Crystal record: WRu4 (I4/m)

This crystal was built from WNi4 (I4/m) by replacing Ni by Au, then replacing Au by Ru.

We optimised the atoms and lattice with plane-wave r2SCAN in our DFT code, keeping the symmetry. We then ran the hybrid HSE06 (our DFT code) on the result. For comparison we relaxed it with PBEsol (our DFT code) and the machine-learned potential SevenNet-l3i5.

Computing times, on virtual CPUs of a shared AMD EPYC server
Method | k-points | One run
r2SCAN (our DFT code) | 10×10×10 | 58 s on 1 CPU
r2SCAN (VASP) | 10×10×10 | not given
PBEsol (our DFT code) | 10×10×10 | 46 s on 1 CPU
r2SCAN-L (VASP) | 10×10×10 | not given
r2SCAN+rVV10 (our DFT code) | 10×10×10 | 26 s on 1 CPU
HSE06 (our DFT code) | 8×8×8 | 48 s on 4 CPUs
SevenNet-l3i5 | n/a | under 1 s on 1 CPU
PBEsol+DMFT (w2dynamics) | 12×12×12 | not given
One run is the wall time to compute the 5-atom cell from scratch, at fixed geometry with those k-points, plus any analysis of its bands, orbitals and charges, which differs between methods. DMFT's k-points and times are for primitive cells, which can have fewer atoms, and one run covers its bands and all the iterations of its loop.

HSE06 tends to make a metal's bands too wide and its moments too large, so a GGA is often nearer to measurement. The density of states is a broadened average over interpolated bands, and can be 20% or more from the value at the Fermi level itself.

Property | r2SCAN | HSE06 | PBEsol | SevenNet-l3i5
Formation energy (eV/atom) | 0.064 | n/a | 0.055 | 0.020
Volume per atom (Å³) | 14.02 | n/a | 13.85 | 14.40
Bulk modulus (GPa) | n/a | n/a | 336 | 293
Density of states at E_F (states/eV per atom) | 0.97 | 0.79 | 1.01 | n/a
Shear modulus (GPa) | n/a | n/a | 172 | 86
Debye temperature from elasticity (K) | n/a | n/a | 483 | 346
Highest phonon at Γ (cm⁻¹) | n/a | n/a | 212 | 172

It has no band gap in r2SCAN, and the states at the Fermi level are mainly Ru d. It has none in HSE06 either. Dynamical mean-field theory (PBEsol+DMFT in w2dynamics; U = 4.7 eV and J = 0.62 eV on Ru d) describes the paramagnet at 600 K. Such results depend on U and J. The paramagnet is a Fermi liquid. It has a mass enhancement of 1.2 and no large unscreened d moment.

At 0 K, PBEsol finds no imaginary vibration at the zone centre. In r2SCAN it is unstable against its elements.

The crystal is tetragonal (I4/m). Its primitive cell in POSCAR format:
WRu4
1.0
-3.0318 3.0318 1.9069
3.0318 -3.0318 1.9069
3.0318 3.0318 -1.9069
Ru W
4 1
Direct
0.194 0.4007 0.5947
0.806 0.5993 0.4053
0.5993 0.194 0.7932
0.4007 0.806 0.2068
0 0 0